Relaxed structures: Cs2TeCl6

In Cs2TeCl6, one Te atom in 4 was replaced by Mo or Bi. All runs used one cell of 36 atoms, in which the atoms and the lattice relaxed.

Mo substituting for Te in Cs2TeCl6 (Fm-3m), 1 in 4, spin-polarized, relaxed in LDA (VASP):
{"group": "Pm-3m", "cell": {"a": 10.037}, "sites": [["Cl", "6e", 0, 0, 0.2351], ["Cl", "6f", 0.2519, 0.5, 0.5], ["Cl", "12h", 0, 0.2474, 0.5], ["Cs", "8g", 0.2482, 0.2482, 0.2482], ["Mo", "1a", 0, 0, 0], ["Te", "3c", 0, 0.5, 0.5]]}

Bi substituting for Te in Cs2TeCl6 (Fm-3m), 1 in 4, relaxed in LDA (VASP):
{"group": "Pm-3m", "cell": {"a": 10.079}, "sites": [["Bi", "1a", 0, 0, 0], ["Cl", "6e", 0, 0, 0.2595], ["Cl", "6f", 0.2508, 0.5, 0.5], ["Cl", "12h", 0, 0.2496, 0.5], ["Cs", "8g", 0.2485, 0.2485, 0.2485], ["Te", "3c", 0, 0.5, 0.5]]}
